Relaxed structures: Cs2ZnF5

One point defect at a time was put into Cs2ZnF5: F vacancy (6-fold site); F vacancy (5-fold site); Zn vacancy. The perfect cell has 32 atoms. Its lattice was held, and the atoms relaxed.

Cs2ZnF5 (P4/mmm), relaxed in LDA (CP2K):
{"group": "P4/mmm", "cell": {"a": 6.24, "c": 4.037}, "sites": [["Cs", "2e", 0, 0.5, 0.5], ["F", "1b", 0, 0, 0.5], ["F", "4j", 0.2143, 0.2143, 0], ["Zn", "1a", 0, 0, 0]]}

A neutral F vacancy (6-fold site) in Cs2ZnF5 (P4/mmm), 32-atom cell, relaxed in r2SCAN (our DFT code):
{"group": "I4/mmm", "cell": {"a": 9.084, "c": 16.553}, "sites": [["Cs", "8f", 0.25, 0.25, 0.25], ["Cs", "8h", 0.2427, 0.2427, 0], ["F", "2a", 0, 0, 0], ["F", "4e", 0, 0, 0.2501], ["F", "16n", 0, 0.206, 0.3838], ["F", "16n", 0, 0.2097, 0.1265], ["Zn", "4e", 0, 0, 0.125], ["Zn", "4e", 0, 0, 0.3686]]}

A neutral F vacancy (6-fold site) in Cs2ZnF5 (P4/mmm), 32-atom cell, relaxed in PBEsol (our DFT code):
{"group": "I4/mmm", "cell": {"a": 9.033, "c": 16.455}, "sites": [["Cs", "8f", 0.25, 0.25, 0.25], ["Cs", "8h", 0.2423, 0.2423, 0], ["F", "2a", 0, 0, 0], ["F", "4e", 0, 0, 0.2504], ["F", "16n", 0, 0.2077, 0.3848], ["F", "16n", 0, 0.212, 0.1267], ["Zn", "4e", 0, 0, 0.1254], ["Zn", "4e", 0, 0, 0.3699]]}

A neutral F vacancy (6-fold site) in Cs2ZnF5 (P4/mmm), 32-atom cell, relaxed in LDA (CP2K):
{"group": "I4/mmm", "cell": {"a": 8.824, "c": 16.146}, "sites": [["Cs", "8f", 0.25, 0.25, 0.25], ["Cs", "8h", 0.2435, 0.2435, 0], ["F", "2a", 0, 0, 0], ["F", "4e", 0, 0, 0.2495], ["F", "16n", 0, 0.2116, 0.3838], ["F", "16n", 0, 0.2157, 0.1262], ["Zn", "4e", 0, 0, 0.1252], ["Zn", "4e", 0, 0, 0.37]]}

A neutral F vacancy (5-fold site) in Cs2ZnF5 (P4/mmm), 32-atom cell, relaxed in r2SCAN (our DFT code):
{"group": "Imm2", "cell": {"a": 9.084, "b": 16.553, "c": 9.084}, "sites": [["Cs", "8e", 0.2403, 0.3707, 0.7512], ["Cs", "8e", 0.248, 0.3766, 0.2471], ["F", "2a", 0, 0, 0.7643], ["F", "2b", 0, 0.5, 0.205], ["F", "2b", 0, 0.5, 0.7861], ["F", "4c", 0.2028, 0, 0.0176], ["F", "4c", 0.2098, 0.5, 0.9935], ["F", "4d", 0, 0.1176, 0.0132], ["F", "4d", 0, 0.2438, 0.7938], ["F", "4d", 0, 0.2474, 0.212], ["F", "4d", 0, 0.3732, 0.9975], ["F", "8e", 0.2092, 0.2467, 0.0017], ["Zn", "2a", 0, 0, 0.9765], ["Zn", "2b", 0, 0.5, 0.9956], ["Zn", "4d", 0, 0.2478, 0.0031]]}

A neutral F vacancy (5-fold site) in Cs2ZnF5 (P4/mmm), 32-atom cell, relaxed in PBEsol (our DFT code):
{"group": "Imm2", "cell": {"a": 9.033, "b": 16.455, "c": 9.033}, "sites": [["Cs", "8e", 0.2394, 0.3701, 0.7511], ["Cs", "8e", 0.2482, 0.3768, 0.2463], ["F", "2a", 0, 0, 0.7635], ["F", "2b", 0, 0.5, 0.2063], ["F", "2b", 0, 0.5, 0.783], ["F", "4c", 0.2041, 0, 0.0186], ["F", "4c", 0.2121, 0.5, 0.9923], ["F", "4d", 0, 0.118, 0.0162], ["F", "4d", 0, 0.2432, 0.792], ["F", "4d", 0, 0.2481, 0.2145], ["F", "4d", 0, 0.3732, 0.9967], ["F", "8e", 0.2114, 0.2467, 0.0018], ["Zn", "2a", 0, 0, 0.9772], ["Zn", "2b", 0, 0.5, 0.9947], ["Zn", "4d", 0, 0.2475, 0.0035]]}

A neutral F vacancy (5-fold site) in Cs2ZnF5 (P4/mmm), 32-atom cell, relaxed in LDA (CP2K):
{"group": "Imm2", "cell": {"a": 8.824, "b": 16.146, "c": 8.824}, "sites": [["Cs", "8e", 0.2412, 0.371, 0.751], ["Cs", "8e", 0.248, 0.3764, 0.2483], ["F", "2a", 0, 0, 0.7581], ["F", "2b", 0, 0.5, 0.2119], ["F", "2b", 0, 0.5, 0.7809], ["F", "4c", 0.2078, 0, 0.0165], ["F", "4c", 0.2158, 0.5, 0.9941], ["F", "4d", 0, 0.1196, 0.013], ["F", "4d", 0, 0.2452, 0.7878], ["F", "4d", 0, 0.2481, 0.2182], ["F", "4d", 0, 0.3738, 0.9986], ["F", "8e", 0.2151, 0.2478, 0.0019], ["Zn", "2a", 0, 0, 0.9745], ["Zn", "2b", 0, 0.5, 0.9964], ["Zn", "4d", 0, 0.2479, 0.0033]]}
